Relaxed structures: RbNaO

Hydrostatic pressure was applied to RbNaO. The atoms and the lattice relaxed at each pressure.

RbNaO (P4/nmm), unstable to distortion according to a learned potential, relaxed in PBEsol (ABINIT):
{"group": "P4/nmm", "origin": 2, "cell": {"a": 4.573, "c": 6.404}, "sites": [["Na", "2c", 0.25, 0.25, 0.5713], ["O", "2c", 0.25, 0.25, 0.2391], ["Rb", "2a", 0.25, 0.75, 0]]}

RbNaO (P4/nmm), at 1.5 GPa, relaxed in PBEsol (ABINIT):
{"group": "P4/nmm", "origin": 2, "cell": {"a": 4.423, "c": 6.353}, "sites": [["Na", "2c", 0.25, 0.25, 0.5807], ["O", "2c", 0.25, 0.25, 0.2464], ["Rb", "2a", 0.25, 0.75, 0]]}

RbNaO (P4/nmm), at 3 GPa, relaxed in PBEsol (ABINIT):
{"group": "P4/nmm", "origin": 2, "cell": {"a": 4.32, "c": 6.309}, "sites": [["Na", "2c", 0.25, 0.25, 0.5868], ["O", "2c", 0.25, 0.25, 0.2511], ["Rb", "2a", 0.25, 0.75, 0]]}

RbNaO (P4/nmm), at 6 GPa, relaxed in PBEsol (ABINIT):
{"group": "P4/nmm", "origin": 2, "cell": {"a": 4.178, "c": 6.223}, "sites": [["Na", "2c", 0.25, 0.25, 0.5958], ["O", "2c", 0.25, 0.25, 0.2575], ["Rb", "2a", 0.25, 0.75, 0]]}
